Relaxed structures: Mg3BN3

In Mg3BN3, one B atom in 8 was replaced by Si, Zn or Ge. All runs used one cell of 56 atoms, in which the atoms and the lattice relaxed.

Mg3BN3 (P63/mmc), relaxed in PBE:
{"group": "P6_3/mmc", "cell": {"a": 3.563, "c": 16.142}, "sites": [["B", "2a", 0, 0, 0], ["Mg", "2b", 0, 0, 0.25], ["Mg", "4f", "1/3", "2/3", 0.1225], ["N", "2c", "1/3", "2/3", 0.25], ["N", "4e", 0, 0, 0.0835]]}

Si substituting for B in Mg3BN3 (P63/mmc), 1 in 8, spin-polarized, relaxed in PBE:
56
Lattice="7.1453 0.0045 -0.0058 -3.5687 6.1812 0 -0.0132 -0.0076 16.2579" pbc="T T T"
B 1.772 3.065 -0.001
B -0.028 6.181 -0.001
N 5.346 3.085 1.309
N 1.771 3.087 1.352
N -0.009 6.17 1.352
N 3.529 6.157 1.553
Mg 3.569 2.059 2
Mg 1.741 5.124 2.002
Mg -0.029 2.126 2.053
Mg -1.741 5.091 2.053
Mg 3.564 6.177 3.977
N -0.011 2.067 4.094
N 3.56 2.054 4.077
Mg 1.78 3.086 4.09
N -1.783 5.136 4.094
N 1.768 5.14 4.074
Mg -0.005 6.178 4.09
Mg 5.341 3.082 4.173
Mg 0.006 2.036 6.142
Mg 3.546 2.046 6.147
Mg -1.802 5.167 6.142
Mg 1.791 5.153 6.13
N 5.345 3.085 6.728
N 1.779 3.087 6.784
N -0.005 6.177 6.784
N 3.566 6.178 6.764
B 1.779 3.09 8.133
B 5.348 3.086 8.077
B -0.002 6.175 8.133
B 3.566 6.178 8.11
N 5.351 3.088 9.425
N 1.778 3.091 9.482
N -0.002 6.173 9.482
N 3.568 6.18 9.455
Mg 1.76 1.015 10.09
Mg 5.374 1.033 10.097
Mg -0.026 4.105 10.084
Mg 3.582 4.135 10.097
N 1.795 1.035 12.134
N 5.343 1.034 12.15
Mg 1.778 3.095 12.081
N 3.568 4.108 12.15
Mg 0.002 6.171 12.081
Mg -1.791 3.085 12.177
N -0.009 4.114 12.152
Mg -0.002 -0.003 12.266
Mg 5.298 1.028 14.211
Mg 1.867 1.077 14.171
Mg 0.009 4.125 14.228
Mg 3.54 4.072 14.211
N 3.526 6.155 14.658
N -1.796 3.083 14.872
N 1.781 3.096 14.905
N 0.005 6.174 14.905
Si 0.377 0.216 16.243
B 5.344 3.084 16.216

Zn substituting for B in Mg3BN3 (P63/mmc), 1 in 8, spin-polarized, relaxed in PBE:
{"group": "P-3m1", "cell": {"a": 7.125, "c": 16.359}, "sites": [["B", "1b", 0, 0, 0.5], ["B", "3e", 0, 0.5, 0], ["B", "3f", 0, 0.5, 0.5], ["Mg", "2c", 0, 0, 0.241], ["Mg", "2d", "1/3", "2/3", 0.621], ["Mg", "2d", "1/3", "2/3", 0.8777], ["Mg", "6i", 0.0018, 0.5009, 0.7468], ["Mg", "6i", 0.1653, 0.3306, 0.379], ["Mg", "6i", 0.1683, 0.3366, 0.125], ["N", "2c", 0, 0, 0.1096], ["N", "2c", 0, 0, 0.4178], ["N", "2d", "1/3", "2/3", 0.7488], ["N", "6i", 0.0006, 0.5003, 0.0826], ["N", "6i", 0.0012, 0.5006, 0.5824], ["N", "6i", 0.1695, 0.339, 0.2535], ["Zn", "1a", 0, 0, 0]]}
